Relaxed structures: B4NPAs2

In B4NPAs2, every B atom was replaced by Al or Ga. Each began in the structure of B4NPAs2, and the atoms and the lattice relaxed within its symmetry.

Ga4NPAs2 (Pmm2), unstable to distortion according to a learned potential, relaxed in PBE+D3(BJ) (VASP):
{"group": "Pmm2", "cell": {"a": 3.817, "b": 6.622, "c": 6.751}, "sites": [["As", "1a", 0, 0, 0.6643], ["As", "1d", 0.5, 0.5, 0.8375], ["Ga", "1a", 0, 0, 0.0011], ["Ga", "1b", 0, 0.5, 0.0561], ["Ga", "1c", 0.5, 0, 0.487], ["Ga", "1d", 0.5, 0.5, 0.4527], ["N", "1b", 0, 0.5, 0.3376], ["P", "1c", 0.5, 0, 0.1639]]}
